Crystal record: InAl4BP6 (Cm)

This crystal was built from InGa4BP6 (Cm; itself made from GaP by substitution) by replacing Ga by Al.

How was it computed?
VASP relaxed the cell in HSE06, with PBE PAW potentials (B, Al, P, In_d), a 520 eV cutoff, Gaussian smearing of 0.02 eV, 25% exact exchange screened at 0.2 1/Å, and energies, forces and stresses corrected to twice the k-points along each axis by r2SCAN's change. A copy was also relaxed with r2SCAN (VASP) and the machine-learned potential MACE-MPA-0.

Computing times, on virtual CPUs of a shared Intel Xeon server
Method | k-points | One run
HSE06 (VASP) | 3×2×3 | 6 min on 4 CPUs
r2SCAN (VASP) | 6×4×6 | 4.6 min on 2 CPUs
LAK (VASP) | 6×4×6 | 5.6 min on 2 CPUs
r2SCAN-L (VASP) | 6×4×6 | 5.5 min on 2 CPUs
HSEsol (VASP) | 4×2×4 | 3.8 min on 12 CPUs
MACE-MPA-0 | n/a | under 1 s on 1 CPU
One run is the wall time to compute the 12-atom cell from scratch, at fixed geometry with those k-points, plus any analysis of its bands, orbitals and charges, which differs between methods. Semilocal runs correct the energies, forces and stresses of HSE06 (VASP) for a coarse k-mesh, and a single run's time leaves them out.

The formation energy's elemental references include orthorhombic P. The HSE06 k-mesh is coarse, which can put its gap about 0.1 eV off.

Where are the atoms?
Monoclinic, Cm (No. 8), with a = 19.875 Å, b = 3.800 Å, c = 6.632 Å, β = 109.4°
B 2a (0.1664, 0, 0.823)
P 2a (0.8698, 0, 0.870), 2a (0.3743, 0, 0.380), 2a (0.2036, 0, 0.568), 2a (0.0590, 0, 0.708), 2a (0.7003, 0, 0.006), 2a (0.5455, 0, 0.228)
Al 2a (0.5041, 0, 0.511), 2a (0.3282, 0, 0.666), 2a (0.8287, 0, 0.162), 2a (0.6679, 0, 0.338)
In 2a (0.0022, 0, 0.990)

What is known of its stability?
At 0 K, MACE-MPA-0 finds no imaginary vibration in a supercell of 48 atoms.

What does the calculation predict?
Method | Band gap (eV) | Formation energy (eV/atom) | Volume per atom (Å³) | Bulk modulus (GPa)
HSE06 | 1.58 | −0.447 | 19.68 | n/a
r2SCAN | 1.06 | −0.470 | 19.76 | n/a
MACE-MPA-0 | n/a | −0.357 | 20.14 | 90

In HSE06 the gap is direct; the valence edge is mainly P p.